Computed properties of Sr2ScNbO6 (Fm-3m)

This crystal was built from Sr2AlNbO6 (Fm-3m) by replacing Al by Sc.

Method
Our DFT code relaxed the cell in r2SCAN, with our DFT code's soft PAW datasets, plane waves to 500 eV, Gaussian smearing of 0.02 eV. That geometry also served for the hybrid HSE06 (VASP). A copy was also relaxed with PBEsol (our DFT code).

Computing times, on virtual CPUs of a shared AMD EPYC server
Method | k-points | One run
r2SCAN (our DFT code) | 6×6×6 | 25 s on 1 CPU
PBEsol (our DFT code) | 6×6×6 | 20 s on 1 CPU
r2SCAN+D3(BJ)-ATM (our DFT code) | 6×6×6 | 9.9 s on 1 CPU
HSE06 (VASP) | 3×3×3 | not given
DD-r2SCANH+SOC (our DFT code) | 3×3×3 | 1.7 min on 2 CPUs
HSE06+BSE (VASP) | 5×5×5 | not given
One run is the wall time to compute the 10-atom cell from scratch, at fixed geometry with those k-points, plus any analysis of its bands, orbitals and charges, which differs between methods. One run of DD-r2SCANH+SOC (our DFT code) leaves out the run for its permittivity. The time of a method with +BSE in its name includes its semilocal bands and screening, but not the run whose gap it borrows.

A machine-learned potential finds that this structure, once disturbed, distorts and gains at least 24 meV per atom.

Structure
The crystal is cubic (Fm-3m). Its primitive cell in JSON:
{"lattice_angstrom": [[0.0, 4.0468, 4.0468], [4.0468, 0.0, 4.0468], [4.0468, 4.0468, 0.0]], "species": ["O", "O", "O", "O", "O", "O", "Sc", "Sr", "Sr", "Nb"], "fractional": [[0.7443, 0.2557, 0.2557], [0.2557, 0.7443, 0.7443], [0.2557, 0.7443, 0.2557], [0.7443, 0.2557, 0.7443], [0.2557, 0.2557, 0.7443], [0.7443, 0.7443, 0.2557], [0.0, 0.0, 0.0], [0.25, 0.25, 0.25], [0.75, 0.75, 0.75], [0.5, 0.5, 0.5]]}

Stability
At 0 K, r2SCAN finds it unstable, with imaginary vibration at the zone centre (down to 151i cm⁻¹).

Properties
Property | Method and value
Band gap (eV) | r2SCAN gives 3.27, HSE06 gives 4.28, PBEsol gives 2.77
Formation energy (eV/atom) | r2SCAN gives −3.407, PBEsol gives −3.198
Volume per atom (Å³) | r2SCAN gives 13.25, PBEsol gives 13.08
Mean static permittivity | r2SCAN gives 119.1

In r2SCAN the gap is direct; the valence edge is mainly O p; the conduction edge is mainly Nb d and Sc d. Excitons were added by the Bethe-Salpeter equation (HSE06+BSE, in VASP), on PBEsol bands moved rigidly to the gap of HSE06. In tests, such excitons' binding energies lay up to 35% above those of published calculations. The ions are held still. In a polar crystal their screening weakens the real binding, at times severalfold if it is well under 1 eV. The equation's k-mesh and limited bands can put its refractive index 5% off, or 10% near the absorption edge. HSE06's gap is often 1 to 3 eV too narrow in a wide-gap crystal, and about 1 eV in a thin film, which puts the excitons too low by as much, and an index up to 15% too high. In HSE06+BSE, the lowest direct exciton's binding energy is 0.52 eV and the mean refractive index at 589 nm is 2.28. The binding energy counts from the smallest direct gap, and that exciton is dark or weak.

Experiment
A sample of this composition has been made, with a cell that fits P21/c (Barnes et al., 2006).